Relaxed structures: Ga2Al2GeO8

Films of Ga2Al2GeO8 with (001) faces were cut to different thicknesses. Each has the bulk's composition, and bare surfaces. Indices refer to the conventional cell of the ordered crystal (C2/m). The in-plane lattice was held at the bulk's, and all atoms relaxed.

The (001) surface of Ga2Al2GeO8 (C2/m), 7.6 Å film, relaxed in r2SCAN:
13
Lattice="2.9449 0 0 -1.4724 5.9562 0 0 0 20.0805" pbc="T T F"
O 1.472 5.461 6.612
O 0 2.655 7.202
Ga 1.472 3.837 7.346
Al 0 0.865 7.688
O 1.472 0.73 8.69
O 1.472 4.421 9.192
Ge 0 5.312 10.04
O 0 0.246 10.889
O 0 3.937 11.39
Al 1.472 3.802 12.393
Ga 0 0.83 12.734
O 1.472 2.012 12.879
O 1.472 5.163 13.469

The (001) surface of Ga2Al2GeO8 (C2/m), 15.2 Å film, relaxed in r2SCAN:
26
Lattice="2.9449 0 0 -1.4724 5.9562 0 0 0 27.7014" pbc="T T F"
O 1.472 5.432 6.592
O 0 2.675 7.214
Ga 1.472 3.848 7.398
Al 0 0.87 7.619
O 1.472 0.723 8.591
O 1.472 4.434 9.277
Ge 0 5.42 10.041
O 0 0.515 10.687
O 0 4.54 11.67
Ga 0 1.367 12.29
O 1.472 2.397 12.459
Al 1.472 4.22 12.775
O 0 0.029 13.588
O 0 3.994 14.113
Al 0 5.76 14.926
O 1.472 1.626 15.242
Ga 0 2.656 15.412
O 1.472 5.439 16.032
O 0 3.508 17.015
Ge 1.472 4.56 17.66
O 0 5.545 18.424
O 1.472 3.3 19.11
Al 0 3.153 20.083
Ga 1.472 0.175 20.304
O 0 1.348 20.487
O 0 4.547 21.11

The (001) surface of Ga2Al2GeO8 (C2/m), 22.9 Å film, relaxed in r2SCAN:
39
Lattice="2.9449 0 0 -1.4724 5.9562 0 0 0 35.3223" pbc="T T F"
O 1.472 5.426 6.6
O 0 2.67 7.224
Ga 1.472 3.842 7.409
Al 0 0.865 7.626
O 1.472 0.717 8.597
O 1.472 4.43 9.29
Ge 0 5.418 10.051
O 0 0.518 10.689
O 0 4.548 11.685
Ga 0 1.384 12.283
O 1.472 2.406 12.462
Al 1.472 4.222 12.793
O 0 0.052 13.587
O 0 3.998 14.126
Al 0 5.789 14.905
O 1.472 1.659 15.297
Ga 0 2.706 15.485
O 1.472 5.399 15.976
O 0 3.526 17.134
Ge 1.472 4.667 17.661
O 0 5.809 18.188
O 1.472 3.935 19.347
Ga 1.472 0.673 19.837
O 0 1.72 20.026
Al 0 3.546 20.418
O 0 5.337 21.197
O 1.472 3.326 21.736
Al 1.472 5.113 22.53
O 0 0.973 22.86
Ga 1.472 1.995 23.039
O 0 4.786 23.637
O 1.472 2.861 24.634
Ge 0 3.917 25.271
O 1.472 4.905 26.032
O 0 2.662 26.725
Al 1.472 2.514 27.697
Ga 1.472 5.492 27.913
O 1.472 0.708 28.098
O 1.472 3.909 28.722
